Relaxed structures: Sb2SeTe2

In Sb2SeTe2, every Sb atom was replaced by Ga, As or Bi. Each began in the structure of Sb2SeTe2, and the atoms and the lattice relaxed within its symmetry.

Sb2SeTe2 (C2/m), unstable to distortion according to a learned potential, relaxed in PBE+D3(BJ) (VASP):
{"group": "C2/m", "cell": {"a": 15.005, "b": 4.141, "c": 9.355, "beta": 93.94}, "sites": [["Sb", "4i", 0.0164, 0, 0.7824], ["Sb", "4i", 0.2315, 0, 0.2076], ["Se", "4i", 0.0663, 0.5, 0.3628], ["Te", "4i", 0.1343, 0.5, 0.9949], ["Te", "4i", 0.1689, 0, 0.6113]]}

Bi2SeTe2 (C2/m), unstable to distortion according to a learned potential, relaxed in PBE+D3(BJ) (VASP):
{"group": "C2/m", "cell": {"a": 15.4, "b": 4.219, "c": 9.475, "beta": 93.34}, "sites": [["Bi", "4i", 0.0181, 0, 0.7854], ["Bi", "4i", 0.2296, 0, 0.2173], ["Se", "4i", 0.0668, 0.5, 0.363], ["Te", "4i", 0.1354, 0.5, 0.9943], ["Te", "4i", 0.1693, 0, 0.6056]]}

As2SeTe2 (C2/m), held on the lattice of Sb2SeTe2, relaxed in PBE+D3(BJ) (VASP):
{"group": "C2/m", "cell": {"a": 14.996, "b": 4.144, "c": 9.35, "beta": 94.02}, "sites": [["As", "4i", 0.0294, 0, 0.7872], ["As", "4i", 0.2383, 0, 0.1879], ["Se", "4i", 0.0494, 0.5, 0.3301], ["Te", "4i", 0.1399, 0.5, 0.0078], ["Te", "4i", 0.174, 0, 0.6367]]}
